Computed properties of Hf2Ti2N (Cmmm)

This crystal was modelled from Ti4N (Cmmm) by replacing 50% of the Ti by Hf in an ordered pattern.

Method
Structure relaxed by r2SCAN in our DFT code. Also run on that structure: the hybrid HSE06 (our DFT code) and RPA@r2SCAN (VASP). Relaxed separately: PBEsol (our DFT code).

Computing times, on virtual CPUs of a shared AMD EPYC server
Method | k-points | One run
r2SCAN (our DFT code) | 8×8×13 | 64 s on 1 CPU
r2SCAN (VASP) | 8×8×13 | not given
PBEsol (our DFT code) | 8×8×13 | 37 s on 1 CPU
r2SCAN-L (VASP) | 8×8×13 | not given
r2SCAN+rVV10+SOC (our DFT code) | 8×8×13 | 80 s on 2 CPUs
N12-SX (VASP) | 6×6×10 | not given
HSE06 (our DFT code) | 7×7×11 | 33 s on 6 CPUs
RPA@r2SCAN (VASP) | n/a | not given
One run is the wall time to compute the 5-atom cell from scratch, at fixed geometry with those k-points, plus any analysis of its bands, orbitals and charges, which differs between methods. N12-SX (VASP) takes its exact exchange from every second k-point along each axis. The RPA's time for a cell covers about twenty starts of its program, on the primitive cell and several k-meshes, which count as one run.

The RPA's numerical error is about 5 meV per atom in a crystal with a clear gap and 15 in one without, or at times three times that, so it doesn't resolve smaller differences. HSE06 tends to make a metal's bands too wide and its moments too large, so a GGA is often nearer to measurement. The density of states is a broadened average over interpolated bands, and can be 20% or more from the value at the Fermi level itself.

Structure
The crystal is orthorhombic, Cmmm (No. 65), with a = 6.988 Å, b = 7.449 Å, c = 3.183 Å. Its sites are N 2c (0, 1/2, 1/2); Hf 4i (0, 0.290, 0); Ti 4h (0.202, 0, 1/2).

Stability
At 0 K, PBEsol finds no imaginary vibration at the zone centre, though the machine-learned potential PET-OMAD-S finds it unstable, with imaginary vibration at the zone centre (down to 56i cm⁻¹).

Properties
Property | Method and value
Formation energy (eV/atom) | r2SCAN gives −0.819, PBEsol gives −0.789, RPA@r2SCAN gives −0.744
Volume per atom (Å³) | r2SCAN gives 16.57, PBEsol gives 16.17
Bulk modulus (GPa) | PBEsol gives 151
Density of states within 0.4 eV of E_F (states/eV per atom) | r2SCAN gives 0.73, HSE06 gives 0.43, PBEsol gives 0.89

It has no band gap in r2SCAN, and the states at the Fermi level are mainly Ti d and Hf d. It has none in N12-SX or HSE06 either.